Relaxed structures: SnGe2N4

Biaxial strain was applied to SnGe2N4 in the (010) plane. Positive strain is tensile. Indices refer to the conventional cell of the ordered crystal (Imma). On the cubic axes of the simpler crystal in which Ge and Sn aren't told apart, (010) is of the type {110}. The atoms and the rest of the lattice relaxed, so that the only stress is the imposed one.

SnGe2N4 (Imma), relaxed in r2SCAN:
{"group": "Imma", "cell": {"a": 6.002, "b": 6.043, "c": 8.491}, "sites": [["Ge", "4d", 0.25, 0.25, 0.75], ["Ge", "4e", 0, 0.25, 0.1191], ["N", "8h", 0, 0.0183, 0.7514], ["N", "8i", 0.2476, 0.25, 0.5127], ["Sn", "4b", 0, 0, 0.5]]}

SnGe2N4 (Imma), +0.5% biaxial strain in the (010) plane, relaxed in r2SCAN:
{"group": "Imma", "cell": {"a": 6.03, "b": 6.032, "c": 8.533}, "sites": [["Ge", "4a", 0, 0, 0], ["Ge", "4e", 0, 0.25, 0.6312], ["N", "8h", 0, 0.0021, 0.237], ["N", "8i", 0.2318, 0.25, 0.999], ["Sn", "4c", 0.25, 0.25, 0.25]]}

SnGe2N4 (Imma), +0.5% biaxial strain in the (010) plane, relaxed in PBEsol:
{"group": "Imma", "cell": {"a": 6.036, "b": 6.04, "c": 8.547}, "sites": [["Ge", "4a", 0, 0, 0], ["Ge", "4e", 0, 0.25, 0.6309], ["N", "8h", 0, 0.002, 0.2367], ["N", "8i", 0.2317, 0.25, 0.9989], ["Sn", "4c", 0.25, 0.25, 0.25]]}

SnGe2N4 (Imma), +1% biaxial strain in the (010) plane, relaxed in r2SCAN:
{"group": "Imma", "cell": {"a": 6.017, "b": 6.062, "c": 8.576}, "sites": [["Ge", "4a", 0, 0, 0], ["Ge", "4e", 0, 0.25, 0.6315], ["N", "8h", 0, 0.0019, 0.2367], ["N", "8i", 0.232, 0.25, 0.9994], ["Sn", "4c", 0.25, 0.25, 0.25]]}

SnGe2N4 (Imma), +1% biaxial strain in the (010) plane, relaxed in PBEsol:
{"group": "Imma", "cell": {"a": 6.023, "b": 6.07, "c": 8.59}, "sites": [["Ge", "4a", 0, 0, 0], ["Ge", "4e", 0, 0.25, 0.6312], ["N", "8h", 0, 0.0017, 0.2364], ["N", "8i", 0.2317, 0.25, 0.9993], ["Sn", "4c", 0.25, 0.25, 0.25]]}

SnGe2N4 (Imma), +1.5% biaxial strain in the (010) plane, relaxed in r2SCAN:
{"group": "Imma", "cell": {"a": 6.005, "b": 6.092, "c": 8.618}, "sites": [["Ge", "4a", 0, 0, 0], ["Ge", "4e", 0, 0.25, 0.6318], ["N", "8h", 0, 0.0017, 0.2364], ["N", "8i", 0.2321, 0.25, 0.9997], ["Sn", "4c", 0.25, 0.25, 0.25]]}

SnGe2N4 (Imma), +1.5% biaxial strain in the (010) plane, relaxed in PBEsol:
{"group": "Imma", "cell": {"a": 6.01, "b": 6.1, "c": 8.632}, "sites": [["Ge", "4a", 0, 0, 0], ["Ge", "4e", 0, 0.25, 0.6316], ["N", "8h", 0, 0.0015, 0.2361], ["N", "8i", 0.2319, 0.25, 0.9997], ["Sn", "4c", 0.25, 0.25, 0.25]]}

SnGe2N4 (Imma), +1.5% biaxial strain in the (010) plane, other dimensions held, relaxed in r2SCAN:
{"group": "Imma", "cell": {"a": 6.043, "b": 6.092, "c": 8.618}, "sites": [["Ge", "4a", 0, 0, 0], ["Ge", "4e", 0, 0.25, 0.6318], ["N", "8h", 0, 0.0022, 0.2366], ["N", "8i", 0.2317, 0.25, 0.9996], ["Sn", "4c", 0.25, 0.25, 0.25]]}

SnGe2N4 (Imma), +1.5% biaxial strain in the (010) plane, other dimensions held, relaxed in PBEsol:
{"group": "Imma", "cell": {"a": 6.05, "b": 6.1, "c": 8.632}, "sites": [["Ge", "4a", 0, 0, 0], ["Ge", "4e", 0, 0.25, 0.6315], ["N", "8h", 0, 0.0021, 0.2364], ["N", "8i", 0.2314, 0.25, 0.9996], ["Sn", "4c", 0.25, 0.25, 0.25]]}
